Relaxed structures: Ta3Au

Biaxial strain was applied to Ta3Au in the (111) plane. Positive strain is tensile. The atoms and the rest of the lattice relaxed, so that the only stress is the imposed one.

Ta3Au (Pm-3n), -1% biaxial strain in the (111) plane, relaxed in r2SCAN (VASP):
{"group": "R-3c", "cell": {"a": 7.302, "c": 9.159}, "sites": [["Au", "6b", 0, 0, 0], ["Ta", "18e", 0, 0.2477, 0.25]]}

Ta3Au (Pm-3n), -1% biaxial strain in the (111) plane, relaxed in PBEsol (Quantum ESPRESSO):
{"group": "R-3c", "cell": {"a": 7.244, "c": 9.089}, "sites": [["Au", "6b", 0, 0, 0], ["Ta", "18e", 0, 0.2474, 0.25]]}

Ta3Au (Pm-3n), -2% biaxial strain in the (111) plane, relaxed in r2SCAN (VASP):
{"group": "R-3c", "cell": {"a": 7.228, "c": 9.282}, "sites": [["Au", "6b", 0, 0, 0], ["Ta", "18e", 0, 0.2457, 0.25]]}

Ta3Au (Pm-3n), -2% biaxial strain in the (111) plane, relaxed in PBEsol (Quantum ESPRESSO):
{"group": "R-3c", "cell": {"a": 7.171, "c": 9.213}, "sites": [["Au", "6b", 0, 0, 0], ["Ta", "18e", 0, 0.2454, 0.25]]}

Ta3Au (Pm-3n), -3% biaxial strain in the (111) plane, relaxed in r2SCAN (VASP):
{"group": "R-3c", "cell": {"a": 7.155, "c": 9.408}, "sites": [["Au", "6b", 0, 0, 0], ["Ta", "18e", 0, 0.244, 0.25]]}

Ta3Au (Pm-3n), -3% biaxial strain in the (111) plane, relaxed in PBEsol (Quantum ESPRESSO):
{"group": "R-3c", "cell": {"a": 7.098, "c": 9.337}, "sites": [["Au", "6b", 0, 0, 0], ["Ta", "18e", 0, 0.2438, 0.25]]}

Ta3Au (Pm-3n), -3% biaxial strain in the (111) plane, other dimensions held, relaxed in r2SCAN (VASP):
{"group": "R-3c", "cell": {"a": 7.155, "c": 9.034}, "sites": [["Au", "6b", 0, 0, 0], ["Ta", "18e", 0, 0.2469, 0.25]]}

Ta3Au (Pm-3n), -3% biaxial strain in the (111) plane, other dimensions held, relaxed in PBEsol (Quantum ESPRESSO):
{"group": "R-3c", "cell": {"a": 7.098, "c": 8.962}, "sites": [["Au", "6b", 0, 0, 0], ["Ta", "18e", 0, 0.2469, 0.25]]}
